Computed properties of SnPbGe2Se2S2 (P1)

SnPbGe2Se2S2 was derived from SnGe3Te4 (Pm; itself made from GeTe by substitution) by replacing Te by S, then making a 1 + 1 superlattice of S and Se (001) planes (on the ordered crystal's own axes), then replacing 33.3% of the Ge by Pb in an ordered pattern.

The geometry is from PBEsol (VASP, 500 eV cutoff). Values from the machine-learned potential SevenNet-0 follow a separate relaxation.

Computing times, on virtual CPUs of a shared Intel Xeon server
Method | k-points | One run
PBEsol (VASP) | 6×5×3 | not given
r2SCAN (GPAW) | 6×5×3 | 3.1 min on 8 CPUs
HSEsol (VASP) | 4×3×2 | not given
SevenNet-0 | n/a | under 1 s on 1 CPU
One run is the wall time to compute the 8-atom cell from scratch, at fixed geometry with those k-points, plus any analysis of its bands, orbitals and charges, which differs between methods.

The formation energy's elemental references include the S8 molecule.

The crystal is triclinic (P1). Its primitive cell in POSCAR format:
SnPbGe2Se2S2
1.0
-4.0355 -0.001 0.039
0.2071 0.0193 -5.8173
-0.0009 -8.1091 0.0261
Pb Ge Sn Se S
1 2 1 2 2
Direct
0.9825 0.0006 0.2495
0.0333 0.0065 0.7522
0.4862 0.4688 0.9957
0.485 0.4922 0.5057
0.9687 0.5042 0.2355
0.9757 0.5327 0.7623
0.4477 0.0298 0.5191
0.453 0.0491 0.9799

Sn has 2 S at 2.69 to 3.14 and 4 Se at 2.87 to 3.03 Å; Pb has 4 S at 2.88 to 3.08 and 2 Se at 2.89 to 2.94 Å.

At 0 K, SevenNet-0 finds no imaginary vibration in a supercell of 32 atoms. Its PBEsol energy of mixing from SnGe3Se2S2 and SnPb3Se2S2 in the Pm structure is +5 meV/atom.

Method | Formation energy (eV/atom) | Volume per atom (Å³) | Bulk modulus (GPa)
PBEsol | −0.354 | 23.79 | n/a
SevenNet-0 | −0.354 | 26.15 | 24

It has no band gap in PBEsol.